Relaxed structures: Ba2UCu2S5

One point defect at a time was put into Ba2UCu2S5: U-on-Cu antisite; Ba vacancy; Li interstitial. The perfect cell has 30 atoms. In each cell the atoms and the lattice relaxed.

Ba2UCu2S5 (C2/m), spin-polarized, relaxed in PBEsol:
{"group": "C2/m", "cell": {"a": 13.449, "b": 3.987, "c": 9.187, "beta": 115.98}, "sites": [["Ba", "4i", 0.1769, 0, 0.7017], ["Cu", "4i", 0.0529, 0.5, 0.2962], ["S", "2d", 0, 0.5, 0.5], ["S", "4i", 0.1123, 0.5, 0.9359], ["S", "4i", 0.1446, 0, 0.3086], ["U", "2a", 0, 0, 0]]}

A neutral U-on-Cu antisite in Ba2UCu2S5 (C2/m), 30-atom cell, spin-polarized, relaxed in PBEsol:
30
Lattice="6.8589 -6.0984 0.0959 6.8589 6.0984 0.0959 -3.9944 0 8.102" pbc="T T T"
U 0.022 0 0.027
S 5.209 0 0.443
S 5.142 -4.079 0.625
S 5.142 4.079 0.625
Ba 3.211 -2.079 2.379
Ba 3.211 2.079 2.379
Cu 6.472 -4.071 2.52
Cu 6.351 0 2.509
Cu 6.472 4.071 2.52
S 0.792 0 2.588
S 7.582 -2.009 2.663
Ba 10.098 0 2.677
S 7.582 2.009 2.663
S 4.847 -3.982 4.109
S 4.847 3.982 4.109
S 4.734 0 4.157
S 2.006 -2.286 5.507
S 2.006 2.286 5.507
Ba -0.601 0 5.616
Cu 3.326 -4.16 5.779
Ba 6.492 -2.01 5.822
S 8.965 0 5.775
Ba 6.492 2.01 5.822
Cu 3.326 4.16 5.779
U 3.014 0 6.185
S 4.698 -4.116 7.651
S 4.698 4.116 7.651
S 4.972 0 7.896
U 2.943 -2.117 8.19
U 2.943 2.117 8.19

A neutral Ba vacancy in Ba2UCu2S5 (C2/m), 30-atom cell, spin-polarized, relaxed in PBEsol:
29
Lattice="6.7996 -5.9083 -0.005 6.7996 5.9083 -0.005 -4.0818 0 8.2529" pbc="T T T"
S 5.03 -3.947 0.485
S 5.03 0.008 0.485
S 5.041 3.939 0.531
Cu 6.258 -3.922 2.44
Cu 6.258 -0.017 2.44
Cu 6.298 3.939 2.435
Ba 3.162 -1.969 2.487
S 7.471 -1.969 2.455
S 0.686 0.022 2.514
Ba 9.966 -0.033 2.496
S 7.486 1.948 2.509
Ba 3.166 2.002 2.501
S 4.692 -3.935 4.064
S 4.692 -0.004 4.064
S 4.846 3.939 4.173
S 2.013 -1.969 5.727
S 8.892 -0.021 5.731
Ba -0.441 0.191 5.749
Ba 6.359 1.778 5.744
S 2.092 1.99 5.736
Cu 3.267 -3.931 5.811
Cu 3.267 -0.008 5.811
Cu 3.293 3.939 5.817
S 4.432 -3.962 7.782
S 4.432 0.023 7.782
S 4.492 3.939 7.771
U 2.716 -1.969 8.221
U 9.501 -0.015 8.231
U 2.701 1.984 8.236

A neutral Ba vacancy in Ba2UCu2S5 (C2/m), 30-atom cell, spin-polarized, relaxed in r2SCAN:
29
Lattice="6.8963 -6.0321 -0.0115 6.8963 6.0321 -0.0115 -4.1477 0 8.4065" pbc="T T T"
S 5.127 -4.027 0.492
S 5.127 0.006 0.492
S 5.142 4.021 0.551
Cu 6.343 -3.995 2.5
S 7.568 -2.011 2.479
S 0.682 0.024 2.549
Cu 6.343 -0.026 2.5
S 7.578 1.987 2.537
Cu 6.374 4.021 2.498
Ba 3.2 -2.011 2.551
Ba 10.095 -0.031 2.551
Ba 3.199 2.042 2.563
S 4.756 -4.019 4.128
S 4.756 -0.002 4.128
S 4.901 4.021 4.248
S 2.047 -2.011 5.834
S 9.027 -0.015 5.839
Ba -0.445 0.197 5.836
Ba 6.451 1.813 5.825
Cu 3.319 -4.017 5.888
Cu 3.319 -0.004 5.888
S 2.131 2.026 5.851
Cu 3.322 4.021 5.905
S 4.468 -4.056 7.906
S 4.468 0.035 7.906
S 4.513 4.021 7.906
U 2.761 -2.011 8.358
U 9.625 -0.01 8.372
U 2.728 2.02 8.383

A neutral Li interstitial in Ba2UCu2S5 (C2/m), 30-atom cell, spin-polarized, relaxed in PBEsol:
31
Lattice="6.7028 -5.968 -0.016 6.7028 5.968 -0.016 -4.0404 0 8.4213" pbc="T T T"
U 6.749 -2.006 0.08
U 0.047 0.016 0.096
S 4.952 -3.979 0.617
S 4.982 0.015 0.57
S 4.982 3.963 0.57
Ba 3.236 -1.887 2.318
Ba 9.939 -0.103 2.302
Cu 6.247 0.008 2.515
S 7.469 1.989 2.54
Cu 6.247 3.97 2.515
Cu 6.195 -3.979 2.574
Ba 3.159 1.989 2.607
S 7.409 -1.993 2.659
S 0.706 0.004 2.675
S 4.529 -3.979 4.194
S 4.727 -0.006 4.241
S 4.727 3.985 4.241
Li 8.765 1.989 4.376
S 2.018 1.989 5.826
S 1.999 -2.074 5.914
Ba 6.276 -1.994 5.905
Cu 3.168 -0.055 5.931
Ba -0.426 0.005 5.921
S 8.702 0.085 5.898
Cu 3.168 4.034 5.931
Ba 6.077 1.989 6.126
Cu 3.43 -3.979 6.211
S 4.452 -0.036 7.862
S 4.452 4.015 7.862
S 4.583 -3.979 8.067
U 2.683 1.989 8.399
